Relaxed structures: SnCuO2

One point defect at a time was put into SnCuO2: Sn-on-Cu antisite; Cu-on-Sn antisite. The perfect cell has 32 atoms. Its lattice was held, and the atoms relaxed.

A neutral Sn-on-Cu antisite in SnCuO2 (P4mm), 32-atom cell, relaxed in PBE+D3(BJ) (VASP):
{"group": "I4mm", "cell": {"a": 10.914, "c": 8.085}, "sites": [["Cu", "2a", 0, 0, 0.9016], ["Cu", "4b", 0, 0.5, 0.4453], ["Cu", "8c", 0.2461, 0.2461, 0.4354], ["O", "8c", 0.1234, 0.1234, 0.4949], ["O", "8c", 0.1275, 0.1275, 0.9497], ["O", "16e", 0.1245, 0.3747, 0.9826], ["Sn", "2a", 0, 0, 0.3613], ["Sn", "8d", 0, 0.2415, 0.1044], ["Sn", "8d", 0, 0.2528, 0.637]]}

A neutral Cu-on-Sn antisite in SnCuO2 (P4mm), 32-atom cell, relaxed in PBE+D3(BJ) (VASP):
{"group": "I4mm", "cell": {"a": 10.914, "c": 8.085}, "sites": [["Cu", "2a", 0, 0, 0.0085], ["Cu", "8d", 0, 0.2505, 0.431], ["Cu", "8d", 0, 0.2526, 0.9401], ["O", "8c", 0.1222, 0.1222, 0.98], ["O", "8c", 0.125, 0.125, 0.4685], ["O", "16e", 0.1253, 0.3742, 0.4806], ["Sn", "2a", 0, 0, 0.6097], ["Sn", "4b", 0, 0.5, 0.1277], ["Sn", "8c", 0.2477, 0.2477, 0.6258]]}
